Computed properties of RuCo2NiIrAl5 (Amm2)

This crystal was modelled from RuCo2Ni2Al5 (Amm2; itself made from NiAl by substitution) by replacing 50% of the Ni by Pt in an ordered pattern, then replacing Pt by Ir.

Structure relaxed by r2SCAN in our DFT code. Relaxed separately: the hybrid HSE06 (our DFT code), PBEsol (our DFT code) and the machine-learned potential MACE-MPA-0.

Computing times, on virtual CPUs of a shared AMD EPYC server
Method | k-points | One run
r2SCAN (our DFT code) | 11×8×8 | 3 min on 2 CPUs
r2SCAN (GPAW) | 11×8×8 | not given
PBEsol (our DFT code) | 11×8×8 | 2 min on 2 CPUs
r2SCAN+rVV10 (our DFT code) | 11×8×8 | 1.9 min on 2 CPUs
HSE06 (our DFT code) | 10×8×8 | 2.5 min on 16 CPUs
MACE-MPA-0 | n/a | under 1 s on 1 CPU
PBEsol+DMFT (w2dynamics) | 12×8×8 | not given
One run is the wall time to compute the 10-atom cell from scratch, at fixed geometry with those k-points, plus any analysis of its bands, orbitals and charges, which differs between methods. DMFT's k-points and times are for primitive cells, which can have fewer atoms, and one run covers its bands and all the iterations of its loop.

r2SCAN tends to overstate a metal's moments. HSE06 tends to make a metal's bands too wide and its moments too large, so a GGA is often nearer to measurement. The density of states is a broadened average over interpolated bands, and can be 20% or more from the value at the Fermi level itself. The spins were started parallel, and another order may lie lower.

Orthorhombic, Amm2 (No. 38), with a = 2.952 Å, b = 4.087 Å, c = 20.418 Å
Al 2b (1/2, 0, 0.8955), 2b (1/2, 0, 0.3022), 2b (1/2, 0, 0.7031), 2b (1/2, 0, 0.1021), 2b (1/2, 0, 0.4969)
Co 2a (0, 0, 0.3993), 2a (0, 0, 0.8016)
Ir 2a (0, 0, 0.0002)
Ni 2a (0, 0, 0.5988)
Ru 2a (0, 0, 0.2002)

Property | Method and value
Formation energy (eV/atom) | r2SCAN gives −0.719, HSE06 gives −0.790, PBEsol gives −0.700, MACE-MPA-0 gives −0.706
Spin moment per atom (μB) | r2SCAN gives 0.08, HSE06 gives 0.13, PBEsol gives 0.01
Volume per atom (Å³) | r2SCAN gives 12.32, HSE06 gives 12.38, PBEsol gives 12.24, MACE-MPA-0 gives 12.61
Bulk modulus (GPa) | MACE-MPA-0 gives 200
Density of states at E_F (states/eV per atom) | r2SCAN gives 0.29, HSE06 gives 0.18, PBEsol gives 0.39

It has no band gap in r2SCAN. It has none in HSE06 either. Dynamical mean-field theory (PBEsol+DMFT in w2dynamics; U = 7.3 eV and J = 0.88 eV on Co d; U = 8.5 eV and J = 0.93 eV on Ni d; U = 4.7 eV and J = 0.62 eV on Ru d) describes the paramagnet at 600 K. Such results depend on U and J. The paramagnet is a Fermi liquid. It has a mass enhancement of 1.3 and no large unscreened d moment.

At 0 K, MACE-MPA-0 finds no imaginary vibration in a supercell of 80 atoms.